Relaxed structures: Hf2Ni9As

In Hf2Ni9As, one Hf atom in 8 was replaced by Nb or Mo. All runs used one cell of 48 atoms, in which the atoms and the lattice relaxed.

Hf2Ni9As (P4/mmm), relaxed in r2SCAN:
{"group": "P4/mmm", "cell": {"a": 3.657, "c": 10.878}, "sites": [["As", "1a", 0, 0, 0], ["Hf", "2g", 0, 0, 0.3297], ["Ni", "1c", 0.5, 0.5, 0], ["Ni", "2e", 0, 0.5, 0.5], ["Ni", "2h", 0.5, 0.5, 0.3275], ["Ni", "4i", 0, 0.5, 0.1569]]}

Hf2Ni9As (P4/mmm), relaxed in PBEsol:
{"group": "P4/mmm", "cell": {"a": 3.644, "c": 10.837}, "sites": [["As", "1a", 0, 0, 0], ["Hf", "2g", 0, 0, 0.3296], ["Ni", "1c", 0.5, 0.5, 0], ["Ni", "2e", 0, 0.5, 0.5], ["Ni", "2h", 0.5, 0.5, 0.3279], ["Ni", "4i", 0, 0.5, 0.157]]}

Nb substituting for Hf in Hf2Ni9As (P4/mmm), 1 in 8, relaxed in r2SCAN:
{"group": "I4mm", "cell": {"a": 7.309, "c": 21.719}, "sites": [["As", "2a", 0, 0, 0.5], ["As", "2a", 0, 0, 0.999], ["As", "4b", 0, 0.5, 0.0003], ["Hf", "2a", 0, 0, 0.3358], ["Hf", "2a", 0, 0, 0.6644], ["Hf", "2a", 0, 0, 0.8352], ["Hf", "4b", 0, 0.5, 0.1646], ["Hf", "4b", 0, 0.5, 0.3351], ["Nb", "2a", 0, 0, 0.1647], ["Ni", "8c", 0.247, 0.247, 0.1641], ["Ni", "8c", 0.2478, 0.2478, 0.0004], ["Ni", "8c", 0.2496, 0.2496, 0.3356], ["Ni", "8d", 0, 0.2459, 0.0803], ["Ni", "8d", 0, 0.247, 0.2489], ["Ni", "8d", 0, 0.2503, 0.4218], ["Ni", "8d", 0, 0.2503, 0.7496], ["Ni", "8d", 0, 0.2505, 0.9209], ["Ni", "8d", 0, 0.2505, 0.5786]]}

Nb substituting for Hf in Hf2Ni9As (P4/mmm), 1 in 8, relaxed in PBEsol:
{"group": "I4mm", "cell": {"a": 7.283, "c": 21.635}, "sites": [["As", "2a", 0, 0, 0.5], ["As", "2a", 0, 0, 0.9991], ["As", "4b", 0, 0.5, 0.0004], ["Hf", "2a", 0, 0, 0.3358], ["Hf", "2a", 0, 0, 0.6643], ["Hf", "2a", 0, 0, 0.8352], ["Hf", "4b", 0, 0.5, 0.1645], ["Hf", "4b", 0, 0.5, 0.3351], ["Nb", "2a", 0, 0, 0.1647], ["Ni", "8c", 0.2471, 0.2471, 0.1642], ["Ni", "8c", 0.2476, 0.2476, 0.0004], ["Ni", "8c", 0.2496, 0.2496, 0.3355], ["Ni", "8d", 0, 0.2459, 0.0804], ["Ni", "8d", 0, 0.247, 0.2489], ["Ni", "8d", 0, 0.2503, 0.4218], ["Ni", "8d", 0, 0.2503, 0.7496], ["Ni", "8d", 0, 0.2505, 0.9209], ["Ni", "8d", 0, 0.2505, 0.5785]]}

Mo substituting for Hf in Hf2Ni9As (P4/mmm), 1 in 8, relaxed in r2SCAN:
{"group": "I4mm", "cell": {"a": 7.303, "c": 21.696}, "sites": [["As", "2a", 0, 0, 0.4999], ["As", "2a", 0, 0, 0.9982], ["As", "4b", 0, 0.5, 0.0011], ["Hf", "2a", 0, 0, 0.3365], ["Hf", "2a", 0, 0, 0.6642], ["Hf", "2a", 0, 0, 0.8352], ["Hf", "4b", 0, 0.5, 0.1644], ["Hf", "4b", 0, 0.5, 0.3348], ["Mo", "2a", 0, 0, 0.1643], ["Ni", "8c", 0.2447, 0.2447, 0.1643], ["Ni", "8c", 0.2459, 0.2459, 0.0007], ["Ni", "8c", 0.2493, 0.2493, 0.3351], ["Ni", "8d", 0, 0.2434, 0.0816], ["Ni", "8d", 0, 0.2446, 0.2481], ["Ni", "8d", 0, 0.2503, 0.5787], ["Ni", "8d", 0, 0.2505, 0.7493], ["Ni", "8d", 0, 0.2509, 0.422], ["Ni", "8d", 0, 0.251, 0.9204]]}

Mo substituting for Hf in Hf2Ni9As (P4/mmm), 1 in 8, relaxed in PBEsol:
{"group": "I4mm", "cell": {"a": 7.277, "c": 21.613}, "sites": [["As", "2a", 0, 0, 0.4999], ["As", "2a", 0, 0, 0.9983], ["As", "4b", 0, 0.5, 0.001], ["Hf", "2a", 0, 0, 0.3364], ["Hf", "2a", 0, 0, 0.6641], ["Hf", "2a", 0, 0, 0.8352], ["Hf", "4b", 0, 0.5, 0.1644], ["Hf", "4b", 0, 0.5, 0.3349], ["Mo", "2a", 0, 0, 0.1644], ["Ni", "8c", 0.2449, 0.2449, 0.1645], ["Ni", "8c", 0.2457, 0.2457, 0.0007], ["Ni", "8c", 0.2493, 0.2493, 0.335], ["Ni", "8d", 0, 0.2435, 0.0816], ["Ni", "8d", 0, 0.2447, 0.2482], ["Ni", "8d", 0, 0.2504, 0.5786], ["Ni", "8d", 0, 0.2505, 0.7493], ["Ni", "8d", 0, 0.2508, 0.4221], ["Ni", "8d", 0, 0.251, 0.9204]]}
